Relaxed structures: Li2PtSb

Films of Li2PtSb with (110) faces were cut to different thicknesses. Each has the bulk's composition, and bare surfaces. The in-plane lattice was held at the bulk's, and all atoms relaxed.

The (110) surface of Li2PtSb (F-43m), 6.7 Å film, relaxed in PBE (VASP):
12
Lattice="6.3555 0 0 0 4.494 0 0 0 17.494" pbc="T T F"
Li 1.744 0 6.375
Sb 3.305 2.247 6.363
Li 6.223 2.247 6.628
Pt 4.655 0 6.808
Sb 0.116 0 8.747
Li 3.059 0 8.747
Pt 1.647 2.247 8.747
Li 4.635 2.247 8.747
Pt 4.655 0 10.686
Li 6.223 2.247 10.866
Li 1.744 0 11.12
Sb 3.305 2.247 11.131
